Tetragonal V4CrIr5 from first principles

The starting structure is a calculated one from the Alexandria database (agm003646994).

How was it computed?
VASP relaxed the cell in r2SCAN, with PBE PAW potentials (V_sv, Cr, Ir), a 500 eV cutoff, Gaussian smearing of 0.1 eV. A copy was also relaxed with the machine-learned potential MACE-MPA-0.

Computing times, on virtual CPUs of a shared Intel Xeon server
Method | k-points | One run
r2SCAN (VASP) | 12×12×2 | not given
r2SCAN (GPAW) | 12×12×2 | 3.3 min on 8 CPUs
TPSS (VASP) | 12×12×2 | not given
TM (VASP) | 12×12×2 | not given
MACE-MPA-0 | n/a | under 1 s on 1 CPU
One run is the wall time to compute the 10-atom cell from scratch, at fixed geometry with those k-points, plus any analysis of its bands, orbitals and charges, which differs between methods.

The properties listed below are for a state with no moment on Cr. The density of states is a broadened average over interpolated bands, and can be 20% or more from the value at the Fermi level itself.

Where are the atoms?
The crystal is tetragonal (P4/mmm). Its primitive cell in fractional coordinates:
a, b, c = 2.719, 2.719, 18.302 Å; α, β, γ = 90°, 90°, 90°
V 0 0 0.1986
V 0 0 0.8014
V 0 0 0.3995
V 0 0 0.6005
Cr 0 0 0
Ir 0.5 0.5 0.5
Ir 0.5 0.5 0.096
Ir 0.5 0.5 0.904
Ir 0.5 0.5 0.2991
Ir 0.5 0.5 0.7009

What does the calculation predict?
Property | r2SCAN | MACE-MPA-0
Formation energy (eV/atom) | −0.459 | −0.430
Volume per atom (Å³) | 13.53 | 13.70
Bulk modulus (GPa) | n/a | 270
Density of states at E_F (states/eV per atom) | 1.01 | n/a

It has no band gap in r2SCAN, and the states at the Fermi level are mainly V d and Ir d.

What is known of its stability?
At 0 K, MACE-MPA-0 finds no imaginary vibration at the zone centre.